Magnetic moments of Sr2Y2Fe4O11 (Cmmm)

The starting structure is that of Ba2Nd2Fe4O11 (Cmmm), with Nd replaced by Y, and Ba replaced by Sr.

VASP relaxed the atoms and the lattice in PBE+U, with PBE PAW potentials (O, Fe_pv, Sr_sv, Y_sv), a 520 eV cutoff, Gaussian smearing of 0.05 eV, U = 5.3 eV on Fe d and 3×3×6 k-points along the computed cell's own vectors. r2SCAN was run once at that geometry, with no U, from the same starting spins. The spins are collinear and spin–orbit coupling is left out, so no moment has an orbital part. An atom's moment is the part within a sphere round it, so the atoms' moments needn't add up to the cell's. In a test, such moments on V to Ni lay typically 0.2 to 0.4 μB from measured ordered moments. In a test, a search of spin orders like the one below ended with antiparallel spins for three in four known antiferromagnets, and with parallel ones for seven in eight ferromagnets.

Computing times, on virtual CPUs of a shared server
Method | k-points | Work | Runs | Total CPU time
PBE+U (VASP) | 3×3×6 | 1 cell of 19 atoms, relaxed | 6 | 1.8 h
r2SCAN (VASP) | 3×3×6 | 1 cell of 19 atoms, fixed geometry | 1 | 40 min
A total includes any relaxation, mostly from another method's geometry, and further runs for band edges, spin states, other properties or references, whose cells and meshes can differ.

A machine-learned potential finds that the relaxed structure, once disturbed, distorts and gains about 42 meV per atom or more. The PBE+U formation energy is against the pure elements, each relaxed by the same method but with no U on Fe. It includes the fitted corrections of Wang et al. (2021) that the Materials Project uses: −0.687 eV for each O and −2.256 eV for each Fe. In a test on known compounds, such values lay typically 0.05 eV per atom from measured enthalpies, and over 0.18 in one case of ten. It doesn't show whether the crystal is stable against other compounds.

The crystal is orthorhombic, Cmmm (No. 65), with a = 7.893 Å, b = 15.445 Å, c = 3.855 Å. These and the sites are of the conventional cell, and the computed one has 19 atoms.

Element | Site | Position | Spin moment in PBE+U (μB) | Spin moment in r2SCAN (μB)
O | 8p | 0.2428, 0.1039, 0 | 0.03 | 0.02
O | 4j | 0, 0.0870, 1/2 | 0.17 | 0.21
O | 4j | 0, 0.3797, 1/2 | −0.16 | −0.19
O | 4i | 0, 0.2459, 0 | 0.06 | 0.07
O | 2b | 0, 1/2, 0 | −0.17 | −0.19
Fe | 4i | 0, 0.1219, 0 | 4.18 | 3.92
Fe | 4i | 0, 0.3746, 0 | −4.25 | −3.98
Sr | 4f | 1/4, 1/4, 1/2 | 0.00 | 0.00
Y | 4h | 0.2725, 0, 1/2 | 0.00 | 0.00

Property | Method and value
Net spin moment of the 19-atom cell | PBE+U gives 0.00 μB, r2SCAN gives 0.05 μB
Formation energy | PBE+U gives −2.578 eV/atom
Volume | PBE+U gives 12.37 Å³ per atom

In PBE+U the state given has antiparallel spins that cancel, and a gap at the computed k-points. Its spins started with sizes of 5 μB on Fe. The crystal was first relaxed from a start with parallel spins, and two other patterns of signs were then tried at that geometry. The lower lay 152 meV per atom of Fe below the first state, so it was relaxed in its turn and is the one given. The first had parallel spins, with a net moment of 20.00 μB for this cell. An order that wasn't tried may lie lower. The relaxation kept the symmetry of the atoms and their starting spins. Any distortions of under 0.02 Å were then averaged out.